Relaxed structures: Ga4AlN3P2

Films of Ga4AlN3P2 with (100) faces were cut to different thicknesses. Each has the bulk's composition, and bare surfaces. Indices refer to the conventional cell of the ordered crystal (C2). The in-plane lattice was held at the bulk's, and all atoms relaxed.

The (100) surface of Ga4AlN3P2 (C2), 3.8 Å film, relaxed in PBEsol:
10
Lattice="7.6149 0 0 0 4.8739 0 0 0 16.0243" pbc="T T F"
Ga 7.015 2.588 6.738
P 3.634 0.912 6.86
Ga 1.573 0.213 7.559
N 5.689 3.328 7.903
N 7.576 1.133 8.012
Al 3.769 3.062 8.012
N 1.848 3.328 8.121
Ga 5.964 0.213 8.465
P 3.903 0.912 9.164
Ga 0.522 2.588 9.286

The (100) surface of Ga4AlN3P2 (C2), 7.7 Å film, relaxed in PBEsol:
20
Lattice="7.6149 0 0 0 4.8739 0 0 0 19.8663" pbc="T T F"
P 1.925 1.932 6.05
Ga 7.128 2.385 6.988
N 5.515 3.333 7.32
Ga 1.56 0.154 7.55
Al 3.703 2.76 7.711
N 7.56 0.964 8.243
Ga 6.064 4.636 8.657
N 2.231 3.615 8.751
P 4.347 1.143 9.307
Ga 0.881 2.229 9.538
Ga 2.81 4.666 10.328
P 6.958 3.58 10.559
N 1.459 1.178 11.116
Ga 5.241 2.199 11.209
N 3.746 3.401 11.624
Al 7.603 0.323 12.155
Ga 2.131 2.591 12.316
N 5.79 0.896 12.546
Ga 4.178 4.822 12.878
P 1.766 4.369 13.817

The (100) surface of Ga4AlN3P2 (C2), 11.5 Å film, relaxed in PBEsol:
30
Lattice="7.6149 0 0 0 4.8739 0 0 0 23.7083" pbc="T T F"
P 3.281 1.341 6.13
Ga 6.003 1.933 7.041
N 5.28 3.611 7.297
Ga 1.728 0.296 7.504
N 7.595 1.114 7.935
Al 3.626 2.882 7.859
Ga 6.111 4.696 8.591
N 2.167 3.698 8.786
Ga 0.848 2.322 9.418
P 4.427 1.259 9.477
P 6.874 3.647 10.423
Ga 2.853 4.721 10.409
N 1.476 1.21 10.978
Ga 5.163 2.383 11.334
Al 7.537 0.471 11.854
N 3.73 3.629 11.854
Ga 2.297 2.383 12.374
N 5.984 1.21 12.73
P 0.585 3.647 13.285
Ga 4.606 4.721 13.3
P 3.032 1.259 14.231
Ga 6.612 2.322 14.291
N 5.293 3.698 14.922
Ga 1.348 4.696 15.117
N 7.479 1.114 15.774
Al 3.833 2.882 15.85
Ga 5.732 0.296 16.204
N 2.179 3.611 16.411
Ga 1.457 1.933 16.667
P 4.179 1.341 17.578

The (100) surface of Ga4AlN3P2 (C2), 15.4 Å film, relaxed in PBEsol:
40
Lattice="7.6149 0 0 0 4.8739 0 0 0 27.5503" pbc="T T F"
P 3.296 1.354 6.128
Ga 5.983 1.919 7.041
N 5.294 3.609 7.324
Ga 1.732 0.299 7.498
N 7.595 1.11 7.931
Al 3.63 2.891 7.866
Ga 6.128 4.693 8.615
N 2.161 3.7 8.78
Ga 0.839 2.318 9.405
P 4.427 1.257 9.472
P 6.887 3.633 10.449
Ga 2.851 4.726 10.402
N 1.468 1.215 10.968
Ga 5.156 2.374 11.33
N 3.72 3.631 11.843
Al 7.565 0.445 11.881
Ga 2.255 2.419 12.348
N 5.993 1.191 12.703
Ga 4.631 4.716 13.284
P 0.61 3.674 13.393
P 3.003 1.237 14.157
Ga 6.597 2.279 14.267
N 5.235 3.628 14.848
Ga 1.358 4.856 15.203
N 7.508 1.194 15.707
Al 3.663 2.882 15.67
Ga 6.072 4.811 16.22
N 2.145 3.652 16.582
P 4.342 1.196 17.101
Ga 0.762 2.289 17.149
P 6.801 3.694 18.079
Ga 2.774 4.755 18.145
N 1.452 1.263 18.77
Ga 5.1 2.257 18.935
N 3.633 3.547 19.62
Al 7.598 0.454 19.684
Ga 1.881 2.736 20.053
N 5.935 1.173 20.227
Ga 5.245 4.356 20.51
P 0.317 3.791 21.422
